Relaxed structures: CsH

Films of CsH with (110) faces were cut to different thicknesses. Each has the bulk's composition, and bare surfaces. The in-plane lattice was held at the bulk's, and all atoms relaxed.

The (110) surface of CsH (Pm-3m), 8.2 Å film, relaxed in PBE (GPAW):
6
Lattice="3.8483 0 0 0 5.4423 0 0 0 18.4423" pbc="T T F"
Cs 0 2.721 6.511
H 1.924 0 6.633
Cs 0 0 9.221
H 1.924 2.721 9.221
H 1.924 0 11.81
Cs 0 2.721 11.932

The (110) surface of CsH (Pm-3m), 13.6 Å film, relaxed in PBE (GPAW):
10
Lattice="3.8483 0 0 0 5.4423 0 0 0 23.8846" pbc="T T F"
Cs 0 2.721 6.493
H 1.924 0 6.641
H 1.924 2.721 9.138
Cs 0 0 9.2
H 1.924 0 11.942
Cs 0 2.721 11.942
Cs 0 0 14.684
H 1.924 2.721 14.747
H 1.924 0 17.243
Cs 0 2.721 17.392
